Relaxed structures: In2Ga2SeTe3

In In2Ga2SeTe3, every In atom was replaced by Ag, Au or Tl. Each began in the structure of In2Ga2SeTe3, and the atoms and the lattice relaxed within its symmetry.

Au2Ga2SeTe3 (Fmm2), unstable to distortion according to a learned potential, relaxed in PBEsol (GPAW):
{"group": "Fmm2", "cell": {"a": 6.565, "b": 11.724, "c": 9.729}, "sites": [["Au", "8b", 0.25, 0.25, 0.2319], ["Ga", "8d", 0.2498, 0, 0.0018], ["Se", "4a", 0, 0, 0.3192], ["Te", "4a", 0, 0, 0.713], ["Te", "8c", 0, 0.1857, 0.0002]]}

Au2Ga2SeTe3 (Fmm2), held on the lattice of In2Ga2SeTe3, relaxed in PBEsol (GPAW):
{"group": "Fmm2", "cell": {"a": 6.568, "b": 11.499, "c": 11.63}, "sites": [["Au", "8b", 0.25, 0.25, 0.3233], ["Ga", "8d", 0.2363, 0, 0.4716], ["Se", "4a", 0, 0, 0.6298], ["Te", "4a", 0, 0, 0.2835], ["Te", "8c", 0, 0.1756, 0.9984]]}
